Relaxed structures: HfZr3O8

One point defect at a time was put into HfZr3O8: O vacancy (site 1 of 6); O vacancy (site 4 of 6); Hf-on-Zr antisite (site 1 of 2). The perfect cell has 24 atoms. Its lattice was held, and the atoms relaxed.

A neutral O vacancy (site 1 of 6) in HfZr3O8 (Amm2), 24-atom cell, relaxed in PBEsol (VASP):
23
Lattice="0 7.1572 0 -7.1591 0 0 3.5795 3.5786 5.1651" pbc="T T T"
Hf -5.369 3.554 0.002
Hf -1.79 3.591 0.027
Zr -1.79 7.14 0.02
O -3.537 3.614 1.035
O -0.043 3.614 1.035
O -3.607 7.163 1.047
O 0.028 7.163 1.047
O -5.369 1.952 1.543
O -5.369 5.332 1.493
O -1.79 5.42 1.524
O -1.79 1.768 1.575
Zr -3.594 1.781 2.567
Zr 0.014 1.781 2.567
Zr -3.562 5.367 2.593
Zr -0.017 5.367 2.593
O -3.56 3.552 3.638
O -0.02 3.552 3.638
O -3.437 7.178 3.64
O -0.142 7.178 3.64
O -1.79 5.322 4.128
O 1.79 5.408 4.117
O 1.79 8.9 4.118
Zr -1.79 10.615 5.104

A neutral O vacancy (site 4 of 6) in HfZr3O8 (Amm2), 24-atom cell, relaxed in PBEsol (VASP):
23
Lattice="0 7.1572 0 -7.1591 0 0 3.5795 3.5786 5.1651" pbc="T T T"
Hf -5.4 3.579 0.026
Hf -1.759 3.579 0.026
O -3.58 3.579 0.949
O 0 3.579 1.035
O -3.58 7.157 1.067
O 0 7.157 1.066
O -5.359 1.794 1.535
O -1.8 1.794 1.535
O -5.359 5.363 1.535
O -1.8 5.363 1.535
Zr -3.58 5.388 2.556
Zr 0 5.428 2.612
Zr -3.58 8.927 2.556
Zr 0 8.887 2.612
O -3.58 3.579 3.62
O 0 3.579 3.64
O -3.58 7.157 3.649
O -1.708 5.408 4.126
O 1.708 5.408 4.126
O -1.708 8.906 4.126
O 1.708 8.906 4.126
Zr -1.765 3.579 5.146
Zr 1.765 3.579 5.146

A neutral Hf-on-Zr antisite (site 1 of 2) in HfZr3O8 (Amm2), 24-atom cell, relaxed in PBEsol (VASP):
24
Lattice="0 7.1572 0 -7.1591 0 0 3.5795 3.5786 5.1651" pbc="T T T"
Hf -5.371 3.58 0.007
Hf -1.788 3.58 0.007
O -3.58 3.563 1.025
O 0 3.578 1.029
O -3.58 7.172 1.048
O 0 7.159 1.052
O -5.385 1.808 1.544
O -1.774 1.808 1.544
O -5.365 5.35 1.533
O -1.795 5.35 1.533
Zr -3.58 1.787 2.577
Zr -3.58 5.371 2.582
Zr 0 5.37 2.588
Hf 0 8.944 2.582
O -3.58 3.583 3.629
O 0 3.563 3.618
O -3.58 7.152 3.636
O 0 7.173 3.624
O -1.774 5.379 4.128
O 1.774 5.379 4.128
O -1.789 8.935 4.125
O 1.789 8.935 4.125
Zr -1.791 3.577 5.159
Zr 1.791 3.577 5.159
